Crystal record: TaIrPtAl (R3m)

This crystal was derived from TaIrCoAl (F-43m) by replacing Co by Pt.

Our DFT code relaxed the cell in PBEsol, with our DFT code's soft PAW datasets, plane waves to 420 eV, Gaussian smearing of 0.1 eV. A copy was also relaxed with the hybrid HSE06 (our DFT code), the machine-learned potential MACE-MPA-0 and r2SCAN (our DFT code).

Computing times, on virtual CPUs of a shared Intel Xeon server
Method | k-points | One run
PBEsol (our DFT code) | 9×9×9 | 2.8 min on 1 CPU
r2SCAN (our DFT code) | 9×9×9 | 2.7 min on 1 CPU
HSE06 (our DFT code) | 9×9×9 | 2.9 min on 12 CPUs
HISS (our DFT code) | 9×9×9 | 3 min on 12 CPUs
MACE-MPA-0 | n/a | under 1 s on 1 CPU
One run is the wall time to compute the 8-atom cell from scratch, at fixed geometry with those k-points, plus any analysis of its bands, orbitals and charges, which differs between methods.

A machine-learned potential finds that this structure, once disturbed, distorts and gains at least 64 meV per atom. The relaxed crystal lies within 0.1 Å of the higher symmetry F-43m. In a test of crystals so near a higher symmetry, about one in twenty had stopped over 1 meV per atom short of its minimum. The last PBEsol run on this cell left a force of 0.08 eV/Å, so it isn't at rest in the electronic state that this run found. Relaxed with PBEsol (VASP) in place of PBEsol (our DFT code), this cell has proportions that differ by 9%, so its geometry is uncertain. HSE06 tends to make a metal's bands too wide and its moments too large, so a GGA is often nearer to measurement. The density of states is a broadened average over interpolated bands, and can be 20% or more from the value at the Fermi level itself.

The crystal is trigonal (R3m). Its 8-atom cell in POSCAR format:
TaIrPtAl
1.0
0 -4.432 0
-3.1349 2.216 -2.2146
3.1402 2.216 -6.6626
Al Pt Ta Ir
2 2 2 2
Direct
0.25 0.75 0.7501
0.75 0.25 0.2501
0.8755 0.1245 0.6266
0.3755 0.6245 0.1266
0 0 0
0.5 0.5 0.5
0.6244 0.3756 0.8733
0.1244 0.8756 0.3733

Method | Formation energy (eV/atom) | Volume per atom (Å³) | Density of states within 0.4 eV of E_F (states/eV per atom)
PBEsol | −0.555 | 15.42 | 0.84
HSE06 | −0.770 | 15.62 | 0.40
MACE-MPA-0 | −0.599 | 15.99 | n/a
r2SCAN | −0.675 | 15.70 | 0.51

It has no band gap in PBEsol. It has none in HSE06 or HISS either. In VASP, PBEsol gives a formation energy of −0.606 eV/atom and a density of states within 0.4 eV of E_F of 0.57 states/eV per atom.

At 0 K, PBEsol finds it unstable, with imaginary vibration at the zone centre (down to 88i cm⁻¹).